Crystal record: Ta2Te3Se (P3m1)

Ta2Te3Se was modelled from Ta2S3Se (P3m1; itself made from TaS2 by substitution) by replacing S by Te.

We optimised the atoms and lattice with plane-wave PBE+D3(BJ) in VASP, keeping the symmetry.

Computing times, on virtual CPUs of a shared Intel Xeon (Granite Rapids) server
Method | k-points | One run
PBE+D3(BJ) (VASP) | 11×11×3 | not given
SCAN (GPAW) | 11×11×3 | 2.9 min on 2 CPUs
One run is the wall time to compute the 6-atom cell from scratch, at fixed geometry with those k-points, plus any analysis of its bands, orbitals and charges, which differs between methods.

The density of states is a broadened average over interpolated bands, and can be 20% or more from the value at the Fermi level itself.

Property | PBE+D3(BJ)
Formation energy (eV/atom) | −0.432
Volume per atom (Å³) | 24.19
Density of states at E_F (states/eV per atom) | 0.84

It has no band gap in PBE+D3(BJ), and the states at the Fermi level are mainly Ta d and Te p. Local-orbital optB88-vdW in the program SIESTA disagrees on the volume per atom, giving 26.84 Å³.

The crystal is trigonal (P3m1). Its primitive cell in extended XYZ format, in Å:
6
Lattice="3.5859 0 0 -1.7929 3.1055 0 0 0 13.0359" pbc="T T T"
Te 1.793 1.035 1.33
Te 0 0 8.066
Te 1.793 1.035 5.044
Se 0 0 11.529
Ta 0 2.07 3.195
Ta 0 2.07 9.943